Relaxed structures: MgCu2In

In MgCu2In, every In atom was replaced by Ga, Cd or Sn. Each began in the structure of MgCu2In, and the atoms and the lattice relaxed within its symmetry.

MgCu2In (Fm-3m), relaxed in LDA (Quantum ESPRESSO):
{"group": "Fm-3m", "cell": {"a": 6.176}, "sites": [["Cu", "8c", 0.25, 0.25, 0.25], ["In", "4b", 0, 0, 0.5], ["Mg", "4a", 0, 0, 0]]}

MgCu2In (Fm-3m), relaxed in MS2 (GPAW):
{"group": "Fm-3m", "cell": {"a": 6.265}, "sites": [["Cu", "8c", 0.25, 0.25, 0.25], ["In", "4b", 0, 0, 0.5], ["Mg", "4a", 0, 0, 0]]}

MgCu2In (Fm-3m), relaxed in mBEEF (VASP):
{"group": "Fm-3m", "cell": {"a": 6.285}, "sites": [["Cu", "8c", 0.25, 0.25, 0.25], ["In", "4b", 0, 0, 0.5], ["Mg", "4a", 0, 0, 0]]}

MgCu2In (Fm-3m), relaxed in HSE06 (VASP):
{"group": "Fm-3m", "cell": {"a": 6.341}, "sites": [["Cu", "8c", 0.25, 0.25, 0.25], ["In", "4b", 0, 0, 0.5], ["Mg", "4a", 0, 0, 0]]}

MgCu2Ga (Fm-3m), relaxed in r2SCAN (VASP):
{"group": "Fm-3m", "cell": {"a": 6.033}, "sites": [["Cu", "8c", 0.25, 0.25, 0.25], ["Ga", "4b", 0, 0, 0.5], ["Mg", "4a", 0, 0, 0]]}

MgCu2Ga (Fm-3m), relaxed in PBEsol (VASP):
{"group": "Fm-3m", "cell": {"a": 6.022}, "sites": [["Cu", "8c", 0.25, 0.25, 0.25], ["Ga", "4b", 0, 0, 0.5], ["Mg", "4a", 0, 0, 0]]}

MgCu2Ga (Fm-3m), relaxed in LDA (Quantum ESPRESSO):
{"group": "Fm-3m", "cell": {"a": 5.939}, "sites": [["Cu", "8c", 0.25, 0.25, 0.25], ["Ga", "4b", 0, 0, 0.5], ["Mg", "4a", 0, 0, 0]]}

MgCu2Ga (Fm-3m), relaxed in mBEEF (VASP):
{"group": "Fm-3m", "cell": {"a": 6.005}, "sites": [["Cu", "8c", 0.25, 0.25, 0.25], ["Ga", "4b", 0, 0, 0.5], ["Mg", "4a", 0, 0, 0]]}

MgCu2Ga (Fm-3m), relaxed in HSE06 (VASP):
{"group": "Fm-3m", "cell": {"a": 6.094}, "sites": [["Cu", "8c", 0.25, 0.25, 0.25], ["Ga", "4b", 0, 0, 0.5], ["Mg", "4a", 0, 0, 0]]}

MgCu2Cd (Fm-3m), relaxed in PBEsol (VASP):
{"group": "Fm-3m", "cell": {"a": 6.231}, "sites": [["Cd", "4b", 0, 0, 0.5], ["Cu", "8c", 0.25, 0.25, 0.25], ["Mg", "4a", 0, 0, 0]]}

MgCu2Cd (Fm-3m), relaxed in LDA (Quantum ESPRESSO):
{"group": "Fm-3m", "cell": {"a": 6.127}, "sites": [["Cd", "4b", 0, 0, 0.5], ["Cu", "8c", 0.25, 0.25, 0.25], ["Mg", "4a", 0, 0, 0]]}

MgCu2Cd (Fm-3m), relaxed in MS2 (GPAW):
{"group": "Fm-3m", "cell": {"a": 6.223}, "sites": [["Cd", "4b", 0, 0, 0.5], ["Cu", "8c", 0.25, 0.25, 0.25], ["Mg", "4a", 0, 0, 0]]}

MgCu2Cd (Fm-3m), relaxed in mBEEF (VASP):
{"group": "Fm-3m", "cell": {"a": 6.26}, "sites": [["Cd", "4b", 0, 0, 0.5], ["Cu", "8c", 0.25, 0.25, 0.25], ["Mg", "4a", 0, 0, 0]]}

MgCu2Cd (Fm-3m), relaxed in HSE06 (VASP):
{"group": "Fm-3m", "cell": {"a": 6.329}, "sites": [["Cd", "4b", 0, 0, 0.5], ["Cu", "8c", 0.25, 0.25, 0.25], ["Mg", "4a", 0, 0, 0]]}

MgCu2Sn (Fm-3m), unstable to distortion according to a learned potential, relaxed in PBEsol (VASP):
{"group": "Fm-3m", "cell": {"a": 6.317}, "sites": [["Cu", "8c", 0.25, 0.25, 0.25], ["Mg", "4a", 0, 0, 0], ["Sn", "4b", 0, 0, 0.5]]}

MgCu2Sn (Fm-3m), unstable to distortion according to a learned potential, relaxed in LDA (Quantum ESPRESSO):
{"group": "Fm-3m", "cell": {"a": 6.234}, "sites": [["Cu", "8c", 0.25, 0.25, 0.25], ["Mg", "4a", 0, 0, 0], ["Sn", "4b", 0, 0, 0.5]]}

MgCu2Sn (Fm-3m), unstable to distortion according to a learned potential, relaxed in mBEEF (VASP):
{"group": "Fm-3m", "cell": {"a": 6.307}, "sites": [["Cu", "8c", 0.25, 0.25, 0.25], ["Mg", "4a", 0, 0, 0], ["Sn", "4b", 0, 0, 0.5]]}

MgCu2Sn (Fm-3m), unstable to distortion according to a learned potential, relaxed in HSE06 (VASP):
{"group": "Fm-3m", "cell": {"a": 6.38}, "sites": [["Cu", "8c", 0.25, 0.25, 0.25], ["Mg", "4a", 0, 0, 0], ["Sn", "4b", 0, 0, 0.5]]}

MgCu2Cd (Fm-3m), held on the lattice of MgCu2In, relaxed in r2SCAN (VASP):
{"group": "Fm-3m", "cell": {"a": 6.297}, "sites": [["Cd", "4b", 0, 0, 0.5], ["Cu", "8c", 0.25, 0.25, 0.25], ["Mg", "4a", 0, 0, 0]]}

MgCu2Cd (Fm-3m), held on the lattice of MgCu2In, relaxed in PBEsol (VASP):
{"group": "Fm-3m", "cell": {"a": 6.271}, "sites": [["Cd", "4b", 0, 0, 0.5], ["Cu", "8c", 0.25, 0.25, 0.25], ["Mg", "4a", 0, 0, 0]]}

MgCu2Cd (Fm-3m), held on the lattice of MgCu2In, relaxed in LDA (Quantum ESPRESSO):
{"group": "Fm-3m", "cell": {"a": 6.177}, "sites": [["Cd", "4b", 0, 0, 0.5], ["Cu", "8c", 0.25, 0.25, 0.25], ["Mg", "4a", 0, 0, 0]]}

MgCu2Cd (Fm-3m), held on the lattice of MgCu2In, relaxed in mBEEF (VASP):
{"group": "Fm-3m", "cell": {"a": 6.285}, "sites": [["Cd", "4b", 0, 0, 0.5], ["Cu", "8c", 0.25, 0.25, 0.25], ["Mg", "4a", 0, 0, 0]]}

MgCu2Cd (Fm-3m), held on the lattice of MgCu2In, relaxed in HSE06 (VASP):
{"group": "Fm-3m", "cell": {"a": 6.341}, "sites": [["Cd", "4b", 0, 0, 0.5], ["Cu", "8c", 0.25, 0.25, 0.25], ["Mg", "4a", 0, 0, 0]]}
